Crystal record: KInF3 (R-3)

This crystal was derived from KInCl3 (R-3) by replacing Cl by F.

Structure relaxed by r2SCAN in the program VASP. Also run on that structure: the hybrid HSE06 (VASP). Relaxed separately: PBEsol (VASP) and the machine-learned potential SevenNet-l3i5.

Computing times, on virtual CPUs of a shared Intel Xeon server
Method | k-points | One run
r2SCAN (VASP) | 4×4×4 | not given
r2SCAN (GPAW) | 4×4×4 | 4 min on 2 CPUs
PBEsol (VASP) | 4×4×4 | not given
HSE06 (VASP) | 2×2×2 | not given
DD-PBE0 (VASP) | 2×2×2 | not given
SevenNet-l3i5 | n/a | under 1 s on 1 CPU
One run is the wall time to compute the 10-atom cell from scratch, at fixed geometry with those k-points, plus any analysis of its bands, orbitals and charges, which differs between methods. One run of DD-PBE0 (VASP) leaves out the run for its permittivity.

data_KInF3
_symmetry_space_group_name_H-M 'R-3'
_symmetry_Int_Tables_number 148
_cell_length_a 6.536
_cell_length_b 6.536
_cell_length_c 14.977
_cell_angle_alpha 90
_cell_angle_beta 90
_cell_angle_gamma 120
loop_
_atom_site_label
_atom_site_fract_x
_atom_site_fract_y
_atom_site_fract_z
F1 0.0345 0.2747 0.0821
K1 0 0 0.2352
In1 0 0 0
In2 0 0 0.5

K has 6 F at 2.63 to 2.85 Å; In has 6 F at 2.09 to 2.64 Å.

At 0 K, PBEsol finds no imaginary vibration at the zone centre, though SevenNet-l3i5 finds a vibration that is very soft or unstable.

Band gap (eV): r2SCAN gives 3.31, HSE06 gives 4.02, PBEsol gives 2.85
Formation energy (eV/atom): r2SCAN gives −2.712, PBEsol gives −2.477, SevenNet-l3i5 gives −2.552
Volume per atom (Å³): r2SCAN gives 18.47, PBEsol gives 18.42, SevenNet-l3i5 gives 19.47
Bulk modulus (GPa): r2SCAN gives 35, PBEsol gives 34, SevenNet-l3i5 gives 30
Harmonic-mean electron mass (m_e): r2SCAN gives 0.917
Harmonic-mean hole mass (m_e): PBEsol gives 1.94
Shear modulus (GPa): r2SCAN gives 8, PBEsol gives 10, SevenNet-l3i5 gives 11

In r2SCAN the gap is indirect; the valence edge is mainly In s and F p; the conduction edge is mainly In p, In s and F p. The hybrid DD-PBE0 in the program VASP disagrees on the band gap, giving 5.56 eV.